Relaxed structures: HfNb5C3N3

In HfNb5C3N3, every Nb atom was replaced by V or Zr. Each began in the structure of HfNb5C3N3, and the atoms and the lattice relaxed within its symmetry.

HfNb5C3N3 (P3m1), relaxed in r2SCAN-L (VASP):
{"group": "P3m1", "cell": {"a": 3.07, "c": 16.436}, "sites": [["C", "1b", "1/3", "2/3", 0.0038], ["C", "1b", "1/3", "2/3", 0.1689], ["C", "1b", "1/3", "2/3", 0.8291], ["Hf", "1a", 0, 0, 0.9177], ["N", "1b", "1/3", "2/3", 0.3345], ["N", "1b", "1/3", "2/3", 0.4996], ["N", "1b", "1/3", "2/3", 0.6643], ["Nb", "1a", 0, 0, 0.2463], ["Nb", "1a", 0, 0, 0.5837], ["Nb", "1c", "2/3", "1/3", 0.083], ["Nb", "1c", "2/3", "1/3", 0.4155], ["Nb", "1c", "2/3", "1/3", 0.7536]]}

HfNb5C3N3 (P3m1), relaxed in r2SCAN+SOC (our DFT code):
{"group": "P3m1", "cell": {"a": 3.065, "c": 16.401}, "sites": [["C", "1b", "1/3", "2/3", 0.0039], ["C", "1b", "1/3", "2/3", 0.169], ["C", "1b", "1/3", "2/3", 0.8291], ["Hf", "1a", 0, 0, 0.9176], ["N", "1b", "1/3", "2/3", 0.3346], ["N", "1b", "1/3", "2/3", 0.4995], ["N", "1b", "1/3", "2/3", 0.6641], ["Nb", "1a", 0, 0, 0.2462], ["Nb", "1a", 0, 0, 0.5837], ["Nb", "1c", "2/3", "1/3", 0.0831], ["Nb", "1c", "2/3", "1/3", 0.4155], ["Nb", "1c", "2/3", "1/3", 0.7537]]}

HfV5C3N3 (P3m1), relaxed in PBEsol (our DFT code):
{"group": "P3m1", "cell": {"a": 2.878, "c": 15.226}, "sites": [["C", "1b", "1/3", "2/3", 0.0156], ["C", "1b", "1/3", "2/3", 0.1734], ["C", "1b", "1/3", "2/3", 0.8199], ["Hf", "1a", 0, 0, 0.9187], ["N", "1b", "1/3", "2/3", 0.3354], ["N", "1b", "1/3", "2/3", 0.4974], ["N", "1b", "1/3", "2/3", 0.659], ["V", "1a", 0, 0, 0.2491], ["V", "1a", 0, 0, 0.5799], ["V", "1c", "2/3", "1/3", 0.0909], ["V", "1c", "2/3", "1/3", 0.4149], ["V", "1c", "2/3", "1/3", 0.7458]]}

HfV5C3N3 (P3m1), relaxed in r2SCAN+SOC (our DFT code):
{"group": "P3m1", "cell": {"a": 2.892, "c": 15.373}, "sites": [["C", "1b", "1/3", "2/3", 0.015], ["C", "1b", "1/3", "2/3", 0.1733], ["C", "1b", "1/3", "2/3", 0.8204], ["Hf", "1a", 0, 0, 0.9185], ["N", "1b", "1/3", "2/3", 0.3352], ["N", "1b", "1/3", "2/3", 0.4975], ["N", "1b", "1/3", "2/3", 0.6594], ["V", "1a", 0, 0, 0.2481], ["V", "1a", 0, 0, 0.5803], ["V", "1c", "2/3", "1/3", 0.0902], ["V", "1c", "2/3", "1/3", 0.4148], ["V", "1c", "2/3", "1/3", 0.7473]]}

HfZr5C3N3 (P3m1), relaxed in PBEsol (our DFT code):
{"group": "P3m1", "cell": {"a": 3.21, "c": 16.408}, "sites": [["C", "1b", "1/3", "2/3", 0.1684], ["C", "1b", "1/3", "2/3", 0.8325], ["C", "1b", "1/3", "2/3", 0.9983], ["Hf", "1a", 0, 0, 0.9172], ["N", "1b", "1/3", "2/3", 0.3372], ["N", "1b", "1/3", "2/3", 0.5004], ["N", "1b", "1/3", "2/3", 0.6635], ["Zr", "1a", 0, 0, 0.2473], ["Zr", "1a", 0, 0, 0.5834], ["Zr", "1c", "2/3", "1/3", 0.0815], ["Zr", "1c", "2/3", "1/3", 0.4172], ["Zr", "1c", "2/3", "1/3", 0.7533]]}

HfZr5C3N3 (P3m1), relaxed in r2SCAN-L (VASP):
{"group": "P3m1", "cell": {"a": 3.234, "c": 16.598}, "sites": [["C", "1b", "1/3", "2/3", 0.1688], ["C", "1b", "1/3", "2/3", 0.8323], ["C", "1b", "1/3", "2/3", 0.998], ["Hf", "1a", 0, 0, 0.9175], ["N", "1b", "1/3", "2/3", 0.3375], ["N", "1b", "1/3", "2/3", 0.5004], ["N", "1b", "1/3", "2/3", 0.6633], ["Zr", "1a", 0, 0, 0.2467], ["Zr", "1a", 0, 0, 0.583], ["Zr", "1c", "2/3", "1/3", 0.0811], ["Zr", "1c", "2/3", "1/3", 0.4177], ["Zr", "1c", "2/3", "1/3", 0.7539]]}

HfZr5C3N3 (P3m1), relaxed in r2SCAN+SOC (our DFT code):
{"group": "P3m1", "cell": {"a": 3.23, "c": 16.594}, "sites": [["C", "1b", "1/3", "2/3", 0.1689], ["C", "1b", "1/3", "2/3", 0.8321], ["C", "1b", "1/3", "2/3", 0.998], ["Hf", "1a", 0, 0, 0.9175], ["N", "1b", "1/3", "2/3", 0.3377], ["N", "1b", "1/3", "2/3", 0.5004], ["N", "1b", "1/3", "2/3", 0.6631], ["Zr", "1a", 0, 0, 0.2466], ["Zr", "1a", 0, 0, 0.5828], ["Zr", "1c", "2/3", "1/3", 0.081], ["Zr", "1c", "2/3", "1/3", 0.4179], ["Zr", "1c", "2/3", "1/3", 0.754]]}

HfZr5C3N3 (P3m1), held on the lattice of HfNb5C3N3, relaxed in r2SCAN (our DFT code):
{"group": "P3m1", "cell": {"a": 3.066, "c": 16.402}, "sites": [["C", "1b", "1/3", "2/3", 0.169], ["C", "1b", "1/3", "2/3", 0.8318], ["C", "1b", "1/3", "2/3", 0.9981], ["Hf", "1a", 0, 0, 0.9169], ["N", "1b", "1/3", "2/3", 0.3372], ["N", "1b", "1/3", "2/3", 0.5004], ["N", "1b", "1/3", "2/3", 0.6635], ["Zr", "1a", 0, 0, 0.2482], ["Zr", "1a", 0, 0, 0.5827], ["Zr", "1c", "2/3", "1/3", 0.0816], ["Zr", "1c", "2/3", "1/3", 0.418], ["Zr", "1c", "2/3", "1/3", 0.7525]]}

HfZr5C3N3 (P3m1), held on the lattice of HfNb5C3N3, relaxed in PBEsol (our DFT code):
{"group": "P3m1", "cell": {"a": 3.05, "c": 16.235}, "sites": [["C", "1b", "1/3", "2/3", 0.1686], ["C", "1b", "1/3", "2/3", 0.8322], ["C", "1b", "1/3", "2/3", 0.9983], ["Hf", "1a", 0, 0, 0.9167], ["N", "1b", "1/3", "2/3", 0.337], ["N", "1b", "1/3", "2/3", 0.5003], ["N", "1b", "1/3", "2/3", 0.6637], ["Zr", "1a", 0, 0, 0.2488], ["Zr", "1a", 0, 0, 0.5829], ["Zr", "1c", "2/3", "1/3", 0.0819], ["Zr", "1c", "2/3", "1/3", 0.4177], ["Zr", "1c", "2/3", "1/3", 0.7519]]}

HfZr5C3N3 (P3m1), held on the lattice of HfNb5C3N3, relaxed in r2SCAN+SOC (our DFT code):
{"group": "P3m1", "cell": {"a": 3.065, "c": 16.401}, "sites": [["C", "1b", "1/3", "2/3", 0.169], ["C", "1b", "1/3", "2/3", 0.8319], ["C", "1b", "1/3", "2/3", 0.998], ["Hf", "1a", 0, 0, 0.9169], ["N", "1b", "1/3", "2/3", 0.3372], ["N", "1b", "1/3", "2/3", 0.5004], ["N", "1b", "1/3", "2/3", 0.6636], ["Zr", "1a", 0, 0, 0.2482], ["Zr", "1a", 0, 0, 0.5827], ["Zr", "1c", "2/3", "1/3", 0.0815], ["Zr", "1c", "2/3", "1/3", 0.418], ["Zr", "1c", "2/3", "1/3", 0.7525]]}
